Relaxed structures: ScN

In ScN, one N atom in 16 was replaced by C, O or S. All runs used one cell of 32 atoms, in which the atoms and the lattice relaxed.

C substituting for N in ScN (Fm-3m), 1 in 16, spin-polarized, relaxed in PBEsol (VASP):
{"group": "Im-3m", "cell": {"a": 8.967}, "sites": [["C", "2a", 0, 0, 0], ["N", "6b", 0, 0, 0.5], ["N", "24h", 0, 0.2509, 0.2509], ["Sc", "8c", 0.25, 0.25, 0.25], ["Sc", "12d", 0, 0.25, 0.5], ["Sc", "12e", 0, 0, 0.252]]}
